Relaxed structures: Si5C

In Si5C, one C atom in 5 was replaced by B, N or As. All runs used one cell of 30 atoms, in which the atoms and the lattice relaxed.

B substituting for C in Si5C (I-4m2), 1 in 5, relaxed in r2SCAN (VASP):
{"group": "I-4", "cell": {"a": 7.993, "c": 15.601}, "sites": [["B", "2c", 0, 0.5, 0.25], ["C", "8g", 0.0936, 0.2015, 0.7498], ["Si", "2a", 0, 0, 0], ["Si", "4e", 0, 0, 0.3153], ["Si", "4f", 0, 0.5, 0.5917], ["Si", "8g", 0.0969, 0.6988, 0.498], ["Si", "8g", 0.0992, 0.1986, 0.0919], ["Si", "8g", 0.1029, 0.6986, 0.8144], ["Si", "8g", 0.1041, 0.7091, 0.1852], ["Si", "8g", 0.1055, 0.1991, 0.4086]]}

N substituting for C in Si5C (I-4m2), 1 in 5, relaxed in r2SCAN (VASP):
{"group": "I-4", "cell": {"a": 8.038, "c": 15.261}, "sites": [["C", "8g", 0.0977, 0.2001, 0.7496], ["N", "2c", 0, 0.5, 0.25], ["Si", "2a", 0, 0, 0], ["Si", "4e", 0, 0, 0.3148], ["Si", "4f", 0, 0.5, 0.5924], ["Si", "8g", 0.099, 0.2014, 0.4072], ["Si", "8g", 0.0995, 0.201, 0.0932], ["Si", "8g", 0.1008, 0.6995, 0.5003], ["Si", "8g", 0.1012, 0.6991, 0.8145], ["Si", "8g", 0.1021, 0.7043, 0.1872]]}

As substituting for C in Si5C (I-4m2), 1 in 5, relaxed in r2SCAN (VASP):
{"group": "I-4", "cell": {"a": 8.171, "c": 15.383}, "sites": [["As", "2c", 0, 0.5, 0.25], ["C", "8g", 0.083, 0.204, 0.7499], ["Si", "2a", 0, 0, 0], ["Si", "4e", 0, 0, 0.3148], ["Si", "4f", 0, 0.5, 0.5925], ["Si", "8g", 0.0931, 0.6958, 0.4968], ["Si", "8g", 0.1047, 0.1964, 0.0916], ["Si", "8g", 0.1072, 0.1938, 0.4096], ["Si", "8g", 0.1081, 0.694, 0.8139], ["Si", "8g", 0.12, 0.7431, 0.1757]]}

As substituting for C in Si5C (I-4m2), 1 in 5, relaxed in PBEsol (Quantum ESPRESSO):
{"group": "I-4", "cell": {"a": 8.152, "c": 15.343}, "sites": [["As", "2c", 0, 0.5, 0.25], ["C", "8g", 0.0806, 0.2038, 0.7497], ["Si", "2a", 0, 0, 0], ["Si", "4e", 0, 0, 0.3139], ["Si", "4f", 0, 0.5, 0.5934], ["Si", "8g", 0.0923, 0.6952, 0.4968], ["Si", "8g", 0.1057, 0.1965, 0.0918], ["Si", "8g", 0.1075, 0.1934, 0.4093], ["Si", "8g", 0.1096, 0.6933, 0.8127], ["Si", "8g", 0.1206, 0.7454, 0.1758]]}
